Relaxed structures: MnGe

Films of MnGe with (001) faces were cut to different thicknesses. Each has the bulk's composition, and bare surfaces. The in-plane lattice was held at the bulk's, and all atoms relaxed.

The (001) surface of MnGe (P213), 4.7 Å film, spin-polarized, relaxed in PBEsol (Quantum ESPRESSO):
8
Lattice="4.6835 0 0 0 4.6835 0 0 0 16.3949" pbc="T T F"
Ge 3.083 0.503 6.674
Mn 3.997 2.852 6.865
Ge 1.618 3.014 7.159
Mn 0.669 0.654 7.516
Mn 3.011 1.688 8.878
Ge 3.96 4.011 9.236
Mn 1.655 4.173 9.53
Ge 0.741 1.839 9.721

The (001) surface of MnGe (P213), 7.0 Å film, spin-polarized, relaxed in PBEsol (Quantum ESPRESSO):
12
Lattice="4.6835 0 0 0 4.6835 0 0 0 18.7367" pbc="T T F"
Ge 3.124 0.594 6.556
Mn 4.038 2.876 6.71
Ge 1.64 3.099 7.338
Mn 0.715 0.692 7.557
Mn 3 1.752 8.868
Ge 3.943 4.074 9.001
Ge 0.74 1.733 9.736
Mn 1.684 4.094 9.868
Mn 3.968 3.034 11.18
Ge 3.043 0.757 11.399
Mn 0.645 0.534 12.026
Ge 1.56 2.935 12.181

The (001) surface of MnGe (P213), 9.4 Å film, spin-polarized, relaxed in PBEsol (Quantum ESPRESSO):
16
Lattice="4.6835 0 0 0 4.6835 0 0 0 21.0785" pbc="T T F"
Ge 3.11 0.483 6.556
Mn 4.006 2.766 6.709
Ge 1.605 3.005 7.332
Mn 0.695 0.606 7.59
Mn 2.979 1.659 8.842
Ge 3.938 3.948 8.98
Ge 0.722 1.633 9.788
Mn 1.678 4.036 9.848
Mn 4.02 2.989 11.231
Ge 3.064 0.709 11.291
Ge 1.597 3.077 12.098
Mn 0.637 0.683 12.236
Mn 3.037 1.736 13.488
Ge 3.947 4.02 13.747
Mn 1.664 4.26 14.37
Ge 0.768 1.858 14.523
